Relaxed structures: Ti3IrSi4

The amount of Bi in Ti3IrSi4 was varied, by putting it in place of one Si atom (site 4 of 4) in cells of 32, 16 and 8 atoms. In each cell the atoms and the lattice relaxed.

Ti3IrSi4 (Pm), relaxed in r2SCAN+D3(BJ)-ATM:
{"group": "Pm", "cell": {"a": 4.895, "b": 3.75, "c": 6.183, "beta": 91.62}, "sites": [["Ir", "1b", 0.1255, 0.5, 0.8267], ["Si", "1a", 0.1441, 0, 0.5588], ["Si", "1a", 0.3452, 0, 0.0324], ["Si", "1b", 0.6485, 0.5, 0.9478], ["Si", "1b", 0.8613, 0.5, 0.4564], ["Ti", "1a", 0.6392, 0, 0.6744], ["Ti", "1a", 0.8605, 0, 0.1782], ["Ti", "1b", 0.3758, 0.5, 0.3255]]}

Bi substituting for Si (site 4 of 4) in Ti3IrSi4 (Pm), 6.25% Bi, relaxed in r2SCAN:
32
Lattice="-4.767 0 6.116 5.1665 0 6.4292 -4.9667 7.67 -0.1566" pbc="T T T"
Ti -1.686 3.874 1.969
Si 0.786 0.002 2.741
Si -4.14 3.863 2.699
Si -5.583 5.705 3.063
Si -0.611 1.917 3.396
Ti -3.027 5.769 4.14
Ti -3.031 1.917 4.235
Ti 1.886 1.917 4.458
Ti -5.593 7.398 4.799
Ti -5.545 4.014 4.955
Ti -0.627 4.107 4.955
Si -8.109 7.665 5.848
Si -3.143 3.84 6.005
Si 1.829 0.016 6.205
Si 1.829 3.819 6.205
Si -6.687 5.774 6.403
Bi -0.751 1.917 6.481
Si 3.596 1.917 6.531
Si -1.72 5.731 6.56
Ir -4.267 5.762 7.08
Ir -4.176 1.917 7.202
Ir 0.7 5.743 7.237
Ir 1.653 1.917 7.852
Ti -1.486 7.631 8.242
Ti -1.545 0.033 8.299
Ti -1.545 3.802 8.299
Si -3.981 3.833 8.857
Si -3.94 7.642 8.972
Si -5.383 5.8 9.336
Si -0.407 1.917 9.828
Ti -2.827 5.736 10.413
Ti -5.345 7.491 11.227

Bi substituting for Si (site 4 of 4) in Ti3IrSi4 (Pm), 6.25% Bi, relaxed in LDA:
32
Lattice="-4.7289 0 6 5.0991 0 6.287 -4.914 7.6162 -0.1435" pbc="T T T"
Ti -1.662 3.827 1.925
Si -4.1 3.826 2.648
Si -4.138 7.614 2.558
Si -5.552 5.662 3.012
Si -0.627 1.904 3.351
Ti -3.014 5.728 4.051
Ti -3.015 1.904 4.153
Ti 1.84 1.904 4.361
Ti -5.546 7.333 4.725
Ti -5.494 4.006 4.871
Ti -0.632 4.091 4.868
Si -8.027 7.613 5.73
Si -3.114 3.812 5.873
Si 1.791 0.007 6.051
Si 1.791 3.801 6.051
Bi -0.761 1.904 6.347
Si -6.631 5.734 6.297
Si 3.589 1.904 6.356
Si -1.717 5.69 6.441
Ir -4.236 5.721 6.946
Ir -4.105 1.904 7.076
Ir 0.678 5.704 7.09
Ir 1.643 1.904 7.651
Ti -1.547 0.054 8.136
Ti -1.547 3.754 8.136
Ti -1.477 7.597 8.068
Si -3.953 3.81 8.702
Si -3.915 7.598 8.791
Si -5.367 5.762 9.156
Si -0.448 1.904 9.667
Ti -2.829 5.696 10.194
Ti -5.309 7.419 11.015

Bi substituting for Si (site 4 of 4) in Ti3IrSi4 (Pm), 6.25% Bi, relaxed in r2SCAN+D3(BJ)-ATM:
32
Lattice="-4.7544 0 6.0909 5.1413 0 6.3938 -4.9479 7.6503 -0.1515" pbc="T T T"
Ti -1.683 3.861 1.961
Si 0.78 0.001 2.73
Si -4.128 3.852 2.693
Si -5.567 5.689 3.055
Si -0.611 1.913 3.382
Ti -3.021 5.755 4.121
Ti -3.022 1.913 4.218
Ti 1.874 1.913 4.425
Ti -5.575 7.377 4.782
Ti -5.528 4.005 4.939
Ti -0.627 4.098 4.934
Si -8.08 7.644 5.826
Si -3.132 3.831 5.977
Si 1.819 0.018 6.168
Si 1.819 3.807 6.168
Bi -0.761 1.913 6.447
Si -6.666 5.759 6.38
Si 3.576 1.913 6.491
Si -1.718 5.717 6.532
Ir -4.254 5.749 7.054
Ir -4.161 1.913 7.171
Ir 0.694 5.726 7.206
Ir 1.635 1.913 7.81
Ti -1.489 7.614 8.204
Ti -1.549 0.037 8.26
Ti -1.549 3.788 8.26
Si -3.974 3.824 8.821
Si -3.935 7.624 8.935
Si -5.374 5.786 9.297
Si -0.414 1.913 9.785
Ti -2.828 5.72 10.363
Ti -5.334 7.471 11.181

Bi substituting for Si (site 4 of 4) in Ti3IrSi4 (Pm), 12.5% Bi, relaxed in r2SCAN:
16
Lattice="-5.0179 3.8206 -0.1817 5.0179 3.8206 0.1817 -0.2287 3.8206 -6.5081" pbc="T T T"
Si -1.965 5.731 -6.291
Bi -1.263 9.552 -6.316
Ir 0.239 5.731 -5.356
Ir -3.91 5.731 -4.999
Ti -2.005 7.681 -4.443
Ti 3.013 7.602 -4.261
Si 0.584 3.925 -3.586
Si 0.584 7.537 -3.586
Si -0.952 5.731 -3.034
Si 4.208 5.731 -2.976
Ti -3.383 5.731 -2.161
Ti 1.739 5.731 -2.062
Ti -0.902 3.627 -1.423
Ti 4.116 4.014 -1.241
Si -3.474 3.791 -0.256
Si 1.543 3.851 -0.075

Bi substituting for Si (site 4 of 4) in Ti3IrSi4 (Pm), 12.5% Bi, relaxed in LDA:
16
Lattice="-4.9449 3.7934 -0.1525 4.9449 3.7934 0.1525 -0.1921 3.7934 -6.3816" pbc="T T T"
Si -1.891 5.69 -6.155
Bi -1.254 9.483 -6.204
Ir 0.304 5.69 -5.259
Ir -3.835 5.69 -4.895
Ti -1.955 7.626 -4.357
Ti 2.989 7.547 -4.205
Si 0.598 3.891 -3.503
Si 0.598 7.489 -3.503
Si -0.929 5.69 -2.949
Si 4.141 5.69 -2.941
Ti -3.325 5.69 -2.102
Ti 1.722 5.69 -2.02
Ti -0.867 3.584 -1.379
Ti 4.077 4.003 -1.226
Si -3.427 3.761 -0.252
Si 1.518 3.825 -0.1

Bi substituting for Si (site 4 of 4) in Ti3IrSi4 (Pm), 12.5% Bi, relaxed in r2SCAN+D3(BJ)-ATM:
16
Lattice="-4.9916 3.8107 -0.1775 4.9916 3.8107 0.1775 -0.223 3.8107 -6.4836" pbc="T T T"
Si -1.952 5.716 -6.266
Bi -1.263 9.527 -6.298
Ir 0.25 5.716 -5.343
Ir -3.895 5.716 -4.981
Ti -1.989 7.663 -4.427
Ti 3.003 7.58 -4.249
Si 0.586 3.915 -3.568
Si 0.586 7.517 -3.568
Si -0.944 5.716 -3.021
Si 4.184 5.716 -2.965
Ti -3.363 5.716 -2.15
Ti 1.727 5.716 -2.046
Ti -0.894 3.616 -1.415
Ti 4.097 4.006 -1.238
Si -3.455 3.78 -0.255
Si 1.537 3.841 -0.078

Bi substituting for Si (site 4 of 4) in Ti3IrSi4 (Pm), 25% Bi, relaxed in r2SCAN:
8
Lattice="0 -3.7465 0 -4.9683 0 -0.4243 -0.5286 0 -7.1544" pbc="T T T"
Bi -1.837 -1.873 -6.963
Ir -4.415 -1.873 -5.752
Ti -2.005 0 -4.874
Si -4.441 0 -4.253
Si -0.995 -1.873 -3.432
Ti -3.455 -1.873 -2.64
Ti -1.096 0 -1.802
Si -3.743 0 -0.598

Bi substituting for Si (site 4 of 4) in Ti3IrSi4 (Pm), 25% Bi, relaxed in LDA:
8
Lattice="0 -3.7008 0 -4.8903 0 -0.3951 -0.488 0 -7.04" pbc="T T T"
Bi -1.745 -1.85 -6.86
Ir -4.292 -1.85 -5.634
Ti -1.966 0 -4.815
Si -4.354 0 -4.139
Si -0.995 -1.85 -3.381
Ti -3.403 -1.85 -2.575
Ti -1.089 0 -1.775
Si -3.67 0 -0.56

Bi substituting for Si (site 4 of 4) in Ti3IrSi4 (Pm), 25% Bi, relaxed in r2SCAN+D3(BJ)-ATM:
8
Lattice="0 -3.7332 0 -4.9454 0 -0.4179 -0.5192 0 -7.1276" pbc="T T T"
Bi -1.817 -1.867 -6.941
Ir -4.383 -1.867 -5.729
Ti -1.993 0 -4.861
Si -4.417 0 -4.227
Si -0.991 -1.867 -3.421
Ti -3.44 -1.867 -2.62
Ti -1.093 0 -1.796
Si -3.723 0 -0.586
